Relaxed structures: InGaN2

Biaxial strain was applied to InGaN2 in the (110) plane. Positive strain is tensile. Indices refer to the conventional cell of the ordered crystal (P-4m2). The atoms and the rest of the lattice relaxed, so that the only stress is the imposed one.

InGaN2 (P-4m2), -2% biaxial strain in the (110) plane, relaxed in PBEsol (Quantum ESPRESSO):
{"group": "C222", "cell": {"a": 4.627, "b": 4.834, "c": 4.69}, "sites": [["Ga", "2a", 0, 0, 0], ["In", "2c", 0, 0.5, 0.5], ["N", "4k", 0.25, 0.25, 0.7807]]}

InGaN2 (P-4m2), -2% biaxial strain in the (110) plane, relaxed in PBE (VASP):
{"group": "C222", "cell": {"a": 4.682, "b": 4.885, "c": 4.744}, "sites": [["Ga", "2a", 0, 0, 0], ["In", "2c", 0, 0.5, 0.5], ["N", "4k", 0.25, 0.25, 0.7801]]}

InGaN2 (P-4m2), -1% biaxial strain in the (110) plane, relaxed in PBEsol (Quantum ESPRESSO):
{"group": "C222", "cell": {"a": 4.674, "b": 4.778, "c": 4.738}, "sites": [["Ga", "2a", 0, 0, 0], ["In", "2c", 0, 0.5, 0.5], ["N", "4k", 0.25, 0.25, 0.7803]]}

InGaN2 (P-4m2), -1% biaxial strain in the (110) plane, relaxed in PBE (VASP):
{"group": "C222", "cell": {"a": 4.729, "b": 4.832, "c": 4.792}, "sites": [["Ga", "2a", 0, 0, 0], ["In", "2c", 0, 0.5, 0.5], ["N", "4k", 0.25, 0.25, 0.7798]]}

InGaN2 (P-4m2), +1% biaxial strain in the (110) plane, relaxed in PBEsol (Quantum ESPRESSO):
{"group": "C222", "cell": {"a": 4.663, "b": 4.769, "c": 4.834}, "sites": [["Ga", "2a", 0, 0, 0], ["In", "2c", 0, 0.5, 0.5], ["N", "4k", 0.25, 0.25, 0.2203]]}

InGaN2 (P-4m2), +1% biaxial strain in the (110) plane, relaxed in PBE (VASP):
{"group": "C222", "cell": {"a": 4.721, "b": 4.825, "c": 4.889}, "sites": [["Ga", "2a", 0, 0, 0], ["In", "2c", 0, 0.5, 0.5], ["N", "4k", 0.25, 0.25, 0.2208]]}

InGaN2 (P-4m2), +2% biaxial strain in the (110) plane, relaxed in PBEsol (Quantum ESPRESSO):
{"group": "C222", "cell": {"a": 4.602, "b": 4.816, "c": 4.882}, "sites": [["Ga", "2a", 0, 0, 0], ["In", "2c", 0, 0.5, 0.5], ["N", "4k", 0.25, 0.25, 0.2206]]}

InGaN2 (P-4m2), +2% biaxial strain in the (110) plane, relaxed in PBE (VASP):
{"group": "C222", "cell": {"a": 4.663, "b": 4.873, "c": 4.937}, "sites": [["Ga", "2a", 0, 0, 0], ["In", "2c", 0, 0.5, 0.5], ["N", "4k", 0.25, 0.25, 0.2211]]}

InGaN2 (P-4m2), +2% biaxial strain in the (110) plane, other dimensions held, relaxed in PBEsol (Quantum ESPRESSO):
{"group": "C222", "cell": {"a": 4.722, "b": 4.816, "c": 4.882}, "sites": [["Ga", "2a", 0, 0, 0], ["In", "2c", 0, 0.5, 0.5], ["N", "4k", 0.25, 0.25, 0.2207]]}

InGaN2 (P-4m2), +2% biaxial strain in the (110) plane, other dimensions held, relaxed in PBE (VASP):
{"group": "C222", "cell": {"a": 4.777, "b": 4.873, "c": 4.937}, "sites": [["Ga", "2a", 0, 0, 0], ["In", "2c", 0, 0.5, 0.5], ["N", "4k", 0.25, 0.25, 0.2213]]}
